Relaxed structures: Mo2Co

In Mo2Co, every Co atom was replaced by Ni, Rh or Ir. Each began in the structure of Mo2Co, and the atoms and the lattice relaxed within its symmetry.

Mo2Rh (Fm-3m), unstable to distortion according to a learned potential, relaxed in PBEsol (VASP):
{"group": "Fm-3m", "cell": {"a": 5.919}, "sites": [["Mo", "8c", 0.25, 0.25, 0.25], ["Rh", "4a", 0, 0, 0]]}

Mo2Ir (Fm-3m), unstable to distortion according to a learned potential, relaxed in PBEsol (VASP):
{"group": "Fm-3m", "cell": {"a": 5.964}, "sites": [["Ir", "4a", 0, 0, 0], ["Mo", "8c", 0.25, 0.25, 0.25]]}

Mo2Ir (Fm-3m), held on the lattice of Mo2Co, relaxed in PBEsol (VASP):
{"group": "Fm-3m", "cell": {"a": 5.668}, "sites": [["Ir", "4a", 0, 0, 0], ["Mo", "8c", 0.25, 0.25, 0.25]]}
